Relaxed structures: Ge2NBr

Sheets with different numbers of (010) layers were taken from layered Ge2NBr, stacked as in the bulk. Indices refer to the conventional cell of the ordered crystal (Pmn21). Each sheet stands free in vacuum, and its atoms and in-plane lattice relaxed.

Ge2NBr (Pmn21), relaxed in rVV10:
{"group": "Pmn2_1", "cell": {"a": 3.512, "b": 10.69, "c": 4.304}, "sites": [["Br", "2a", 0, 0.1224, 0.4804], ["Ge", "2a", 0, 0.4103, 0.215], ["Ge", "2a", 0, 0.7338, 0.2947], ["N", "2a", 0, 0.5813, 0.0099]]}

A sheet of Ge2NBr (Pmn21), 1 layer, relaxed in rVV10:
8
Lattice="4.2941 0 0 0 3.5075 0 0 0 21.0726" pbc="T T F"
Br 2.077 0 6.477
Ge 3.409 1.754 8.032
Ge 0.917 0 9.577
N 2.185 1.754 9.666
N 0.038 0 11.407
Ge 3.064 1.754 11.496
Ge 1.262 0 13.041
Br 4.224 1.754 14.596

A sheet of Ge2NBr (Pmn21), 2 layers, relaxed in rVV10:
16
Lattice="4.2992 0 0 0 3.51 0 0 0 31.7629" pbc="T T F"
Br 2.084 0 6.474
Ge 3.415 1.755 8.029
Ge 0.921 0 9.571
N 2.19 1.755 9.661
N 0.04 0 11.401
Ge 3.071 1.755 11.49
Ge 1.265 0 13.032
Br 4.211 1.755 14.57
Br 2.061 0 17.193
Ge 3.415 1.755 18.73
Ge 0.921 0 20.273
N 2.189 1.755 20.362
N 0.04 0 22.102
Ge 3.071 1.755 22.191
Ge 1.265 0 23.734
Br 4.233 1.755 25.289
